Relaxed structures: AgZr2

The crystal structure of AgZr2 was changed from Cmmm to I4/mmm or Fd-3m. The composition was held, and the atoms and the lattice relaxed within each structure's symmetry.

AgZr2 (Fd-3m), relaxed in PBE (VASP):
{"group": "Fd-3m", "origin": 2, "cell": {"a": 12.754}, "sites": [["Ag", "32e", 0.0388, 0.0388, 0.2112], ["Zr", "16c", 0, 0, 0], ["Zr", "48f", 0.0581, 0.375, 0.875]]}
